Monoclinic Pd3Rh3SbBi5 from first principles

The starting structure is that of BiPd (P6_3/mmc), with 1/6 of the Bi replaced by Sb and 1/2 of the Pd replaced by Rh in one ordered arrangement.

How was it computed?
We optimised the atoms and lattice with plane-wave PBE in VASP, keeping the symmetry. For comparison we relaxed it with the machine-learned potential MACE-MPA-0.

Computing times, on virtual CPUs of a shared server
Method | k-points | One run
PBE (VASP) | 7×7×3 | 3.2 min on 4 CPUs
MACE-MPA-0 | n/a | under 1 s on 1 CPU
One run is the wall time to compute the 12-atom cell from scratch, at fixed geometry with those k-points, plus any analysis of its bands, orbitals and charges, which differs between methods.

The density of states is a broadened average over interpolated bands, and can be 20% or more from the value at the Fermi level itself. The k-mesh alone can make changes of about 3% in the density of states, so its trend here is hardly resolved.

What does the calculation predict?
Formation energy (eV/atom): PBE gives −0.252, MACE-MPA-0 gives −0.304
Volume per atom (Å³): PBE gives 22.11, MACE-MPA-0 gives 21.95
Bulk modulus (GPa): MACE-MPA-0 gives 96
Density of states within 0.4 eV of E_F (states/eV per atom): PBE gives 0.59

It has no band gap in PBE.

What is known of its stability?
At 0 K, MACE-MPA-0 finds no imaginary vibration in a supercell of 48 atoms.

Where are the atoms?
The crystal is monoclinic (Cm). Its primitive cell in fractional coordinates:
a, b, c = 7.105, 7.105, 9.246 Å; α, β, γ = 94.74°, 94.74°, 34.78°
Rh 0.1704 0.1704 0.8367
Rh 0.004 0.004 0.0114
Rh 0.4964 0.4964 0.4852
Pd 0.335 0.335 0.6672
Pd 0.835 0.835 0.1727
Pd 0.6611 0.6611 0.3268
Sb 0.0239 0.0239 0.3078
Bi 0.9788 0.9788 0.6938
Bi 0.688 0.688 0.642
Bi 0.3025 0.3025 0.3638
Bi 0.638 0.638 0.0204
Bi 0.3667 0.3667 0.9723